Relaxed structures: InGaNAs

Hydrostatic pressure was applied to InGaNAs. The atoms and the lattice relaxed at each pressure.

InGaNAs (R3m), at 2 GPa, relaxed in PBE (VASP):
{"group": "R3m", "cell": {"a": 3.782, "c": 18.625}, "sites": [["As", "3a", 0, 0, 0.9964], ["Ga", "3a", 0, 0, 0.6102], ["In", "3a", 0, 0, 0.1383], ["N", "3a", 0, 0, 0.5052]]}

InGaNAs (R3m), at 4 GPa, relaxed in PBE (VASP):
{"group": "R3m", "cell": {"a": 3.754, "c": 18.501}, "sites": [["As", "3a", 0, 0, 0.0034], ["Ga", "3a", 0, 0, 0.3898], ["In", "3a", 0, 0, 0.8617], ["N", "3a", 0, 0, 0.4951]]}

InGaNAs (R3m), at 8 GPa, relaxed in PBE (VASP):
{"group": "R3m", "cell": {"a": 3.707, "c": 18.285}, "sites": [["As", "3a", 0, 0, 0.003], ["Ga", "3a", 0, 0, 0.3898], ["In", "3a", 0, 0, 0.8618], ["N", "3a", 0, 0, 0.4955]]}
